Relaxed structures: Ba4As2O

Biaxial strain was applied to Ba4As2O in the (100) plane. Positive strain is tensile. The atoms and the rest of the lattice relaxed, so that the only stress is the imposed one.

Ba4As2O (I4/mmm), +0.8% biaxial strain in the (100) plane, relaxed in PBEsol (VASP):
{"group": "Immm", "cell": {"a": 5.134, "b": 5.194, "c": 17.27}, "sites": [["As", "4i", 0, 0, 0.1354], ["Ba", "2b", 0, 0.5, 0.5], ["Ba", "2d", 0, 0.5, 0], ["Ba", "4i", 0, 0, 0.3248], ["O", "2c", 0, 0, 0.5]]}

Ba4As2O (I4/mmm), +1.6% biaxial strain in the (100) plane, relaxed in PBEsol (VASP):
{"group": "Immm", "cell": {"a": 5.117, "b": 5.235, "c": 17.407}, "sites": [["As", "4i", 0, 0, 0.1355], ["Ba", "2b", 0, 0.5, 0.5], ["Ba", "2d", 0, 0.5, 0], ["Ba", "4i", 0, 0, 0.3247], ["O", "2c", 0, 0, 0.5]]}

Ba4As2O (I4/mmm), +2.4% biaxial strain in the (100) plane, relaxed in PBEsol (VASP):
{"group": "Immm", "cell": {"a": 5.101, "b": 5.276, "c": 17.544}, "sites": [["As", "4i", 0, 0, 0.1355], ["Ba", "2b", 0, 0.5, 0.5], ["Ba", "2d", 0, 0.5, 0], ["Ba", "4i", 0, 0, 0.3246], ["O", "2c", 0, 0, 0.5]]}

Ba4As2O (I4/mmm), +2.4% biaxial strain in the (100) plane, other dimensions held, relaxed in PBEsol (VASP):
{"group": "Immm", "cell": {"a": 5.152, "b": 5.276, "c": 17.544}, "sites": [["As", "4i", 0, 0, 0.1353], ["Ba", "2b", 0, 0.5, 0.5], ["Ba", "2d", 0, 0.5, 0], ["Ba", "4i", 0, 0, 0.3246], ["O", "2c", 0, 0, 0.5]]}
